Relaxed structures: Sn3Ge4Si3

Biaxial strain was applied to Sn3Ge4Si3 in the (001) plane. Positive strain is tensile. Indices refer to the conventional cell of the ordered crystal (Imm2). On the tetragonal axes of the simpler crystal in which Si and Ge aren't told apart, (001) is of the type {001}. The atoms and the rest of the lattice relaxed, so that the only stress is the imposed one.

Sn3Ge4Si3 (Imm2), relaxed in PBEsol (VASP):
{"group": "Imm2", "cell": {"a": 4.144, "b": 4.144, "c": 29.361}, "sites": [["Ge", "2a", 0, 0, 0.6524], ["Ge", "2a", 0, 0, 0.8504], ["Ge", "2b", 0, 0.5, 0.3975], ["Ge", "2b", 0, 0.5, 0.8032], ["Si", "2a", 0, 0, 0.0466], ["Si", "2a", 0, 0, 0.2583], ["Si", "2a", 0, 0, 0.4423], ["Sn", "2b", 0, 0.5, 0.2061], ["Sn", "2b", 0, 0.5, 0.5986], ["Sn", "2b", 0, 0.5, 0.9946]]}

Sn3Ge4Si3 (Imm2), -0.75% biaxial strain in the (001) plane, relaxed in HSE06 (VASP):
{"group": "Imm2", "cell": {"a": 4.122, "b": 4.122, "c": 29.557}, "sites": [["Ge", "2a", 0, 0, 0.1969], ["Ge", "2a", 0, 0, 0.6023], ["Ge", "2b", 0, 0.5, 0.6496], ["Ge", "2b", 0, 0.5, 0.8477], ["Si", "2b", 0, 0.5, 0.0574], ["Si", "2b", 0, 0.5, 0.2419], ["Si", "2b", 0, 0.5, 0.4533], ["Sn", "2a", 0, 0, 0.0052], ["Sn", "2a", 0, 0, 0.4014], ["Sn", "2a", 0, 0, 0.7941]]}

Sn3Ge4Si3 (Imm2), -0.75% biaxial strain in the (001) plane, relaxed in PBEsol (VASP):
{"group": "Imm2", "cell": {"a": 4.113, "b": 4.113, "c": 29.547}, "sites": [["Ge", "2a", 0, 0, 0.6524], ["Ge", "2a", 0, 0, 0.8504], ["Ge", "2b", 0, 0.5, 0.3975], ["Ge", "2b", 0, 0.5, 0.8032], ["Si", "2a", 0, 0, 0.0466], ["Si", "2a", 0, 0, 0.2583], ["Si", "2a", 0, 0, 0.4423], ["Sn", "2b", 0, 0.5, 0.2061], ["Sn", "2b", 0, 0.5, 0.5986], ["Sn", "2b", 0, 0.5, 0.9946]]}

Sn3Ge4Si3 (Imm2), -0.75% biaxial strain in the (001) plane, relaxed in r2SCAN (VASP):
{"group": "Imm2", "cell": {"a": 4.121, "b": 4.121, "c": 29.61}, "sites": [["Ge", "2a", 0, 0, 0.6497], ["Ge", "2a", 0, 0, 0.8476], ["Ge", "2b", 0, 0.5, 0.1968], ["Ge", "2b", 0, 0.5, 0.6025], ["Si", "2a", 0, 0, 0.0577], ["Si", "2a", 0, 0, 0.2417], ["Si", "2a", 0, 0, 0.4533], ["Sn", "2b", 0, 0.5, 0.0053], ["Sn", "2b", 0, 0.5, 0.4014], ["Sn", "2b", 0, 0.5, 0.7939]]}

Sn3Ge4Si3 (Imm2), +0.75% biaxial strain in the (001) plane, relaxed in HSE06 (VASP):
{"group": "Imm2", "cell": {"a": 4.184, "b": 4.184, "c": 29.221}, "sites": [["Ge", "2a", 0, 0, 0.6496], ["Ge", "2a", 0, 0, 0.8478], ["Ge", "2b", 0, 0.5, 0.1969], ["Ge", "2b", 0, 0.5, 0.6023], ["Si", "2a", 0, 0, 0.0573], ["Si", "2a", 0, 0, 0.242], ["Si", "2a", 0, 0, 0.4533], ["Sn", "2b", 0, 0.5, 0.0052], ["Sn", "2b", 0, 0.5, 0.4015], ["Sn", "2b", 0, 0.5, 0.7941]]}

Sn3Ge4Si3 (Imm2), +0.75% biaxial strain in the (001) plane, relaxed in PBEsol (VASP):
{"group": "Imm2", "cell": {"a": 4.175, "b": 4.175, "c": 29.173}, "sites": [["Ge", "2a", 0, 0, 0.6524], ["Ge", "2a", 0, 0, 0.8504], ["Ge", "2b", 0, 0.5, 0.3975], ["Ge", "2b", 0, 0.5, 0.8032], ["Si", "2a", 0, 0, 0.0466], ["Si", "2a", 0, 0, 0.2583], ["Si", "2a", 0, 0, 0.4423], ["Sn", "2b", 0, 0.5, 0.2062], ["Sn", "2b", 0, 0.5, 0.5985], ["Sn", "2b", 0, 0.5, 0.9946]]}

Sn3Ge4Si3 (Imm2), +0.75% biaxial strain in the (001) plane, relaxed in r2SCAN (VASP):
{"group": "Imm2", "cell": {"a": 4.183, "b": 4.183, "c": 29.267}, "sites": [["Ge", "2a", 0, 0, 0.1968], ["Ge", "2a", 0, 0, 0.6025], ["Ge", "2b", 0, 0.5, 0.6497], ["Ge", "2b", 0, 0.5, 0.8476], ["Si", "2b", 0, 0.5, 0.0576], ["Si", "2b", 0, 0.5, 0.2418], ["Si", "2b", 0, 0.5, 0.4533], ["Sn", "2a", 0, 0, 0.0054], ["Sn", "2a", 0, 0, 0.4014], ["Sn", "2a", 0, 0, 0.7939]]}

Sn3Ge4Si3 (Imm2), +1.5% biaxial strain in the (001) plane, relaxed in HSE06 (VASP):
{"group": "Imm2", "cell": {"a": 4.215, "b": 4.215, "c": 29.055}, "sites": [["Ge", "2a", 0, 0, 0.1969], ["Ge", "2a", 0, 0, 0.6023], ["Ge", "2b", 0, 0.5, 0.6496], ["Ge", "2b", 0, 0.5, 0.8478], ["Si", "2b", 0, 0.5, 0.0573], ["Si", "2b", 0, 0.5, 0.2421], ["Si", "2b", 0, 0.5, 0.4533], ["Sn", "2a", 0, 0, 0.0052], ["Sn", "2a", 0, 0, 0.4015], ["Sn", "2a", 0, 0, 0.7941]]}

Sn3Ge4Si3 (Imm2), +1.5% biaxial strain in the (001) plane, relaxed in PBEsol (VASP):
{"group": "Imm2", "cell": {"a": 4.206, "b": 4.206, "c": 28.982}, "sites": [["Ge", "2a", 0, 0, 0.3975], ["Ge", "2a", 0, 0, 0.8032], ["Ge", "2b", 0, 0.5, 0.6524], ["Ge", "2b", 0, 0.5, 0.8504], ["Si", "2b", 0, 0.5, 0.0466], ["Si", "2b", 0, 0.5, 0.2583], ["Si", "2b", 0, 0.5, 0.4423], ["Sn", "2a", 0, 0, 0.2062], ["Sn", "2a", 0, 0, 0.5985], ["Sn", "2a", 0, 0, 0.9945]]}

Sn3Ge4Si3 (Imm2), +1.5% biaxial strain in the (001) plane, relaxed in r2SCAN (VASP):
{"group": "Imm2", "cell": {"a": 4.214, "b": 4.215, "c": 29.093}, "sites": [["Ge", "2a", 0, 0, 0.6497], ["Ge", "2a", 0, 0, 0.8476], ["Ge", "2b", 0, 0.5, 0.1968], ["Ge", "2b", 0, 0.5, 0.6025], ["Si", "2a", 0, 0, 0.0576], ["Si", "2a", 0, 0, 0.2418], ["Si", "2a", 0, 0, 0.4533], ["Sn", "2b", 0, 0.5, 0.0054], ["Sn", "2b", 0, 0.5, 0.4014], ["Sn", "2b", 0, 0.5, 0.7939]]}

Sn3Ge4Si3 (Imm2), +1.5% biaxial strain in the (001) plane, other dimensions held, relaxed in HSE06 (VASP):
{"group": "Imm2", "cell": {"a": 4.215, "b": 4.215, "c": 29.388}, "sites": [["Ge", "2a", 0, 0, 0.6496], ["Ge", "2a", 0, 0, 0.8478], ["Ge", "2b", 0, 0.5, 0.197], ["Ge", "2b", 0, 0.5, 0.6023], ["Si", "2a", 0, 0, 0.0572], ["Si", "2a", 0, 0, 0.2421], ["Si", "2a", 0, 0, 0.4533], ["Sn", "2b", 0, 0.5, 0.0051], ["Sn", "2b", 0, 0.5, 0.4015], ["Sn", "2b", 0, 0.5, 0.7941]]}

Sn3Ge4Si3 (Imm2), +1.5% biaxial strain in the (001) plane, other dimensions held, relaxed in PBEsol (VASP):
{"group": "Imm2", "cell": {"a": 4.206, "b": 4.206, "c": 29.361}, "sites": [["Ge", "2a", 0, 0, 0.6523], ["Ge", "2a", 0, 0, 0.8504], ["Ge", "2b", 0, 0.5, 0.3976], ["Ge", "2b", 0, 0.5, 0.8032], ["Si", "2a", 0, 0, 0.0466], ["Si", "2a", 0, 0, 0.2582], ["Si", "2a", 0, 0, 0.4425], ["Sn", "2b", 0, 0.5, 0.2061], ["Sn", "2b", 0, 0.5, 0.5985], ["Sn", "2b", 0, 0.5, 0.9946]]}

Sn3Ge4Si3 (Imm2), +1.5% biaxial strain in the (001) plane, other dimensions held, relaxed in r2SCAN (VASP):
{"group": "Imm2", "cell": {"a": 4.214, "b": 4.215, "c": 29.438}, "sites": [["Ge", "2a", 0, 0, 0.1969], ["Ge", "2a", 0, 0, 0.6025], ["Ge", "2b", 0, 0.5, 0.6496], ["Ge", "2b", 0, 0.5, 0.8477], ["Si", "2b", 0, 0.5, 0.0575], ["Si", "2b", 0, 0.5, 0.2419], ["Si", "2b", 0, 0.5, 0.4533], ["Sn", "2a", 0, 0, 0.0053], ["Sn", "2a", 0, 0, 0.4014], ["Sn", "2a", 0, 0, 0.794]]}
